Relaxed structures: ZnSnS3

In ZnSnS3, a fraction x of the Sn atoms was replaced by Ge. Every composition used one cell of 10 atoms with 2 of these sites, and the atoms and the lattice relaxed.

ZnSnS3 (R3c), relaxed in PBE (GPAW):
{"group": "R3c", "cell": {"a": 6.425, "c": 17.361}, "sites": [["S", "18b", 0.0391, 0.3596, 0.7696], ["Sn", "6a", 0, 0, 0.4968], ["Zn", "6a", 0, 0, 0.2051]]}
